Crystal record: WMo3N4 (P3m1)

WMo3N4 was modelled from WMo3N4 (P-3m1; itself made from MoN by substitution) by rearranging the Mo and W atoms into a pattern of space group P3m1.

LDA: plane-wave DFT (VASP), gave the structure
MACE-MPA-0: machine-learned potential, relaxed for itself

Computing times, on virtual CPUs of a shared server
Method | k-points | One run
LDA (VASP) | 12×12×1 | 3.5 min on 2 CPUs
MACE-MPA-0 | n/a | under 1 s on 1 CPU
One run is the wall time to compute the 16-atom cell from scratch, at fixed geometry with those k-points, plus any analysis of its bands, orbitals and charges, which differs between methods.

The density of states is a broadened average over interpolated bands, and can be 20% or more from the value at the Fermi level itself. The k-mesh alone can make changes of about 3% in the density of states, so its trend here is hardly resolved.

Property | Method and value
Formation energy (eV/atom) | LDA gives −0.795, MACE-MPA-0 gives −0.371
Volume per atom (Å³) | LDA gives 9.75, MACE-MPA-0 gives 9.94
Bulk modulus (GPa) | MACE-MPA-0 gives 434
Density of states within 0.4 eV of E_F (states/eV per atom) | LDA gives 0.39

It has no band gap in LDA, and the states at the Fermi level are mainly Mo d.

At 0 K, MACE-MPA-0 finds no imaginary vibration in a supercell of 64 atoms.

The crystal is trigonal (P3m1). Its primitive cell in fractional coordinates:
a, b, c = 2.824, 2.824, 22.576 Å; α, β, γ = 90°, 90°, 120°
N 0.6667 0.3333 0.1858
N 0.6667 0.3333 0.6854
N 0.3333 0.6667 0.3146
N 0.3333 0.6667 0.8149
N 0.3333 0.6667 0.4364
N 0.3333 0.6667 0.9345
N 0.6667 0.3333 0.0639
N 0.6667 0.3333 0.5646
Mo 0 0 0.1246
Mo 0 0 0.6248
Mo 0 0 0.376
Mo 0 0 0.0007
Mo 0 0 0.5003
Mo 0 0 0.7487
W 0 0 0.8747
W 0 0 0.2503